Hf3RuCd2 (P4/mmm)

This crystal was modelled from Ti3RuZn2 (P4/mmm) by replacing Zn by Cd, then replacing Ti by Hf.

We optimised the atoms and lattice with plane-wave r2SCAN in our DFT code, keeping the symmetry. We then ran the hybrid HSE06 (VASP) and PBEsol+SOC (VASP) on the result. For comparison we relaxed it with PBEsol (our DFT code).

Computing times, on virtual CPUs of a shared AMD EPYC server
Method | k-points | One run
r2SCAN (our DFT code) | 12×12×4 | 67 s on 1 CPU
PBEsol (our DFT code) | 12×12×4 | 41 s on 1 CPU
PBEsol+SOC (VASP) | 12×12×4 | not given
r2SCAN+D3(BJ) (our DFT code) | 12×12×4 | 35 s on 1 CPU
r2SCAN-L (VASP) | 12×12×4 | not given
HSE06 (VASP) | 10×10×4 | not given
One run is the wall time to compute the 6-atom cell from scratch, at fixed geometry with those k-points, plus any analysis of its bands, orbitals and charges, which differs between methods. HSE06 (VASP) takes its exact exchange from every second k-point along each axis.

HSE06 tends to make a metal's bands too wide and its moments too large, so a GGA is often nearer to measurement. The density of states is a broadened average over interpolated bands, and can be 20% or more from the value at the Fermi level itself.

data_Hf3RuCd2
_symmetry_space_group_name_H-M 'P4/mmm'
_symmetry_Int_Tables_number 123
_cell_length_a 3.209
_cell_length_b 3.209
_cell_length_c 11.429
_cell_angle_alpha 90
_cell_angle_beta 90
_cell_angle_gamma 90
loop_
_atom_site_label
_atom_site_fract_x
_atom_site_fract_y
_atom_site_fract_z
Hf1 0 0 0
Hf2 0 0 0.3585
Cd1 0.5 0.5 0.1755
Ru1 0.5 0.5 0.5

Formation energy (eV/atom): r2SCAN gives −0.239, PBEsol gives −0.229
Volume per atom (Å³): r2SCAN gives 19.62, PBEsol gives 19.17
Bulk modulus (GPa): PBEsol gives 129
Density of states at E_F (states/eV per atom): r2SCAN gives 0.63, HSE06 gives 0.42, PBEsol gives 0.73, PBEsol+SOC gives 0.73
Shear modulus (GPa): PBEsol gives 48
Debye temperature from elasticity (K): PBEsol gives 245
Highest phonon at Γ (cm⁻¹): r2SCAN gives 166, PBEsol gives 167

It has no band gap in r2SCAN, and the states at the Fermi level are mainly Hf d. It has none in HSE06 either. The hybrid HSE06 in our DFT code has no result, as its electronic state failed the program's own checks.

At 0 K, r2SCAN finds no imaginary vibration at the zone centre.